Relaxed structures: Fe5Al6

In Fe5Al6, a fraction x of the Fe atoms was replaced by Cr. Every composition used one cell of 11 atoms with 5 of these sites, and the atoms and the lattice relaxed.

Fe5Al6 (Immm), spin-polarized, relaxed in PBEsol (VASP):
{"group": "Immm", "cell": {"a": 3.98, "b": 5.862, "c": 11.825}, "sites": [["Al", "4h", 0, 0.2138, 0.5], ["Al", "8l", 0, 0.2671, 0.1661], ["Fe", "2a", 0, 0, 0], ["Fe", "4i", 0, 0, 0.3237], ["Fe", "4j", 0, 0.5, 0.3522]]}
